Orthorhombic Pt5In2 from first principles

The starting structure is a calculated one from the Alexandria database (agm005531205).

We optimised the atoms and lattice with plane-wave r2SCAN in our DFT code, keeping the symmetry. We then ran the hybrid HSE06 (our DFT code) on the result. For comparison we relaxed it with PBEsol (our DFT code).

Computing times, on virtual CPUs of a shared AMD EPYC server
Method | k-points | One run
r2SCAN (our DFT code) | 5×5×6 | 1.7 min on 1 CPU
r2SCAN (VASP) | 5×5×6 | not given
PBEsol (our DFT code) | 5×5×6 | 71 s on 1 CPU
v2-sregTM (VASP) | 5×5×6 | not given
r2SCAN+SOC (our DFT code) | 5×5×6 | 72 s on 4 CPUs
HSE06 (our DFT code) | 5×5×6 | 78 s on 8 CPUs
One run is the wall time to compute the 14-atom cell from scratch, at fixed geometry with those k-points, plus any analysis of its bands, orbitals and charges, which differs between methods.

HSE06 tends to make a metal's bands too wide and its moments too large, so a GGA is often nearer to measurement. The density of states is a broadened average over interpolated bands, and can be 20% or more from the value at the Fermi level itself.

The crystal is orthorhombic (Cccm). Its primitive cell in fractional coordinates:
a, b, c = 7.021, 7.021, 5.693 Å; α, β, γ = 90°, 90°, 121.61°
In 0.59 0.7936 0.5
In 0.41 0.2064 0.5
In 0.7936 0.59 0
In 0.2064 0.41 0
Pt 0 0 0.75
Pt 0 0 0.25
Pt 0.7666 0.2334 0.75
Pt 0.2334 0.7666 0.25
Pt 0.2334 0.7666 0.75
Pt 0.7666 0.2334 0.25
Pt 0.8426 0.5976 0.5
Pt 0.1574 0.4024 0.5
Pt 0.5976 0.8426 0
Pt 0.4024 0.1574 0

Formation energy (eV/atom): r2SCAN gives −0.420, PBEsol gives −0.347
Volume per atom (Å³): r2SCAN gives 17.07, PBEsol gives 16.80
Bulk modulus (GPa): PBEsol gives 195
Density of states within 0.4 eV of E_F (states/eV per atom): r2SCAN gives 0.48, HSE06 gives 0.35, PBEsol gives 0.52
Shear modulus (GPa): PBEsol gives 57
Debye temperature from elasticity (K): PBEsol gives 239

It has no band gap in r2SCAN, and the states at the Fermi level are mainly Pt d. It has none in HSE06 either.

At 0 K, PBEsol finds no imaginary vibration at the zone centre, though the machine-learned potential PET-MAD-S 1.6 finds a vibration that is very soft or unstable.